Relaxed structures: Na2MnZrSe4

One point defect at a time was put into Na2MnZrSe4: Na vacancy (site 1 of 2); Zr-on-Mn antisite; Zr interstitial. The perfect cell has 32 atoms. Its lattice was held, and the atoms relaxed.

Na2MnZrSe4 (P2/m), spin-polarized, not the ground state, relaxed in r2SCAN:
{"group": "P2/m", "cell": {"a": 6.825, "b": 3.918, "c": 7.237, "beta": 108.48}, "sites": [["Mn", "1f", 0, 0.5, 0.5], ["Na", "1a", 0, 0, 0], ["Na", "1e", 0.5, 0.5, 0], ["Se", "2m", 0.2407, 0, 0.7141], ["Se", "2n", 0.2651, 0.5, 0.2762], ["Zr", "1g", 0.5, 0, 0.5]]}

Na2MnZrSe4 (P2/m), spin-polarized, not the ground state, relaxed in PBEsol:
{"group": "P2/m", "cell": {"a": 6.744, "b": 3.828, "c": 7.233, "beta": 108.31}, "sites": [["Mn", "1f", 0, 0.5, 0.5], ["Na", "1a", 0, 0, 0], ["Na", "1e", 0.5, 0.5, 0], ["Se", "2m", 0.2323, 0, 0.709], ["Se", "2n", 0.2626, 0.5, 0.2763], ["Zr", "1g", 0.5, 0, 0.5]]}

A neutral Na vacancy (site 1 of 2) in Na2MnZrSe4 (P2/m), 32-atom cell, spin-polarized, not the ground state, relaxed in r2SCAN:
{"group": "C2/m", "cell": {"a": 13.65, "b": 15.67, "c": 8.225, "beta": 123.43}, "sites": [["Mn", "8j", 0.2494, 0.3757, 0.4997], ["Na", "2b", 0, 0.5, 0], ["Na", "4g", 0, 0.2463, 0], ["Na", "8j", 0.2459, 0.1228, 0.0021], ["Se", "4i", 0.2364, 0.5, 0.7053], ["Se", "4i", 0.2384, 0, 0.714], ["Se", "8j", 0.0032, 0.3742, 0.2743], ["Se", "8j", 0.0073, 0.1241, 0.2789], ["Se", "8j", 0.2382, 0.2496, 0.7114], ["Zr", "2c", 0, 0, 0.5], ["Zr", "2d", 0, 0.5, 0.5], ["Zr", "4h", 0, 0.2465, 0.5]]}

A neutral Na vacancy (site 1 of 2) in Na2MnZrSe4 (P2/m), 32-atom cell, spin-polarized, not the ground state, relaxed in PBEsol:
{"group": "C2/m", "cell": {"a": 13.488, "b": 15.311, "c": 8.194, "beta": 123.07}, "sites": [["Mn", "8j", 0.2492, 0.3756, 0.4993], ["Na", "2b", 0, 0.5, 0], ["Na", "4g", 0, 0.2463, 0], ["Na", "8j", 0.2452, 0.1227, 0.0015], ["Se", "4i", 0.2378, 0.5, 0.7018], ["Se", "4i", 0.2396, 0, 0.7105], ["Se", "8j", 0.0047, 0.374, 0.2754], ["Se", "8j", 0.0101, 0.1233, 0.2798], ["Se", "8j", 0.239, 0.2495, 0.7074], ["Zr", "2c", 0, 0, 0.5], ["Zr", "2d", 0, 0.5, 0.5], ["Zr", "4h", 0, 0.2463, 0.5]]}

A neutral Zr-on-Mn antisite in Na2MnZrSe4 (P2/m), 32-atom cell, spin-polarized, not the ground state, relaxed in r2SCAN:
{"group": "C2/m", "cell": {"a": 13.65, "b": 15.67, "c": 8.225, "beta": 123.43}, "sites": [["Mn", "2c", 0, 0, 0.5], ["Mn", "4h", 0, 0.2461, 0.5], ["Na", "2a", 0, 0, 0], ["Na", "2b", 0, 0.5, 0], ["Na", "4g", 0, 0.2481, 0], ["Na", "8j", 0.2468, 0.1261, 0.9938], ["Se", "4i", 0.2404, 0.5, 0.7254], ["Se", "4i", 0.245, 0, 0.7263], ["Se", "8j", 0.01, 0.375, 0.2804], ["Se", "8j", 0.0127, 0.124, 0.2821], ["Se", "8j", 0.2427, 0.2504, 0.7246], ["Zr", "2d", 0, 0.5, 0.5], ["Zr", "8j", 0.2478, 0.1256, 0.4996]]}

A neutral Zr-on-Mn antisite in Na2MnZrSe4 (P2/m), 32-atom cell, spin-polarized, not the ground state, relaxed in PBEsol:
{"group": "C2/m", "cell": {"a": 13.488, "b": 15.311, "c": 8.194, "beta": 123.07}, "sites": [["Mn", "2c", 0, 0, 0.5], ["Mn", "4h", 0, 0.2465, 0.5], ["Na", "2a", 0, 0, 0], ["Na", "2b", 0, 0.5, 0], ["Na", "4g", 0, 0.2469, 0], ["Na", "8j", 0.2471, 0.1259, 0.994], ["Se", "4i", 0.2401, 0.5, 0.7246], ["Se", "4i", 0.2437, 0, 0.7264], ["Se", "8j", 0.0098, 0.3732, 0.2819], ["Se", "8j", 0.0121, 0.1236, 0.2864], ["Se", "8j", 0.2407, 0.2509, 0.7237], ["Zr", "2d", 0, 0.5, 0.5], ["Zr", "8j", 0.2477, 0.1259, 0.5007]]}

A neutral Zr interstitial in Na2MnZrSe4 (P2/m), 32-atom cell, spin-polarized, not the ground state, relaxed in r2SCAN:
33
Lattice="4.5247 0 6.8686 -6.8251 7.8352 -0.0067 -6.8251 -7.8352 -0.0067" pbc="T T T"
Na -6.762 -3.96 0.104
Na -10.111 -1.959 0.075
Na -13.584 -0.008 0.065
Na -6.762 0.042 0.104
Na -10.174 1.914 0.116
Na -3.349 2.003 0.123
Na -6.759 3.926 0.071
Se -5.581 5.876 1.915
Se -5.647 -5.939 1.97
Se -2.177 -3.966 2.005
Se -5.696 -1.959 1.972
Se -9.041 -0.012 2.022
Se -2.177 0.048 2.005
Se -5.647 2.022 1.97
Se -2.216 3.93 2.029
Mn -3.383 -1.959 2.589
Zr -11.269 -0.048 3.501
Zr -4.443 3.966 3.508
Zr -4.627 -4.126 3.61
Mn -7.93 -1.959 3.56
Zr -0.885 -1.959 3.587
Zr -4.627 0.208 3.61
Mn -7.919 1.865 3.567
Mn -1.094 2.052 3.574
Se -3.331 -1.959 5.048
Se 0.081 0.066 5.048
Se -6.744 3.852 5.041
Se -3.362 -5.927 5.104
Se -6.806 -3.9 5.085
Se -6.806 -0.017 5.085
Se -3.362 2.009 5.104
Se -3.359 5.876 5.09
Na 1.157 -1.959 6.678

A neutral Zr interstitial in Na2MnZrSe4 (P2/m), 32-atom cell, spin-polarized, not the ground state, relaxed in PBEsol:
33
Lattice="4.468 0 6.8688 -6.7441 7.6553 -0.0037 -6.7441 -7.6553 -0.0037" pbc="T T T"
Na -6.664 -3.861 0.097
Na -9.999 -1.914 0.075
Na -6.664 0.034 0.097
Na -10.047 1.856 0.115
Na -3.303 1.972 0.118
Na -6.698 3.848 0.089
Na -6.698 7.635 0.089
Se -5.511 5.742 1.945
Se -5.593 -5.809 1.971
Se -2.154 -3.896 2.036
Se -5.634 -1.914 1.999
Se -8.907 -0.021 2.041
Se -2.154 0.068 2.036
Se -5.593 1.982 1.971
Se -2.163 3.848 2.045
Mn -3.345 -1.914 2.615
Zr -11.115 -0.017 3.517
Zr -4.37 3.845 3.52
Zr -4.598 -4.011 3.613
Mn -7.852 -1.914 3.559
Zr -0.899 -1.914 3.582
Zr -4.598 0.184 3.613
Mn -7.806 1.825 3.557
Mn -1.062 2.003 3.56
Se -3.297 -1.914 5.025
Se 0.08 0.095 5.031
Se -6.664 3.733 5.027
Se -3.297 -5.784 5.095
Se -6.773 -3.799 5.069
Se -6.773 -0.028 5.069
Se -3.297 1.956 5.095
Se -3.311 5.742 5.082
Na 1.134 -1.914 6.694
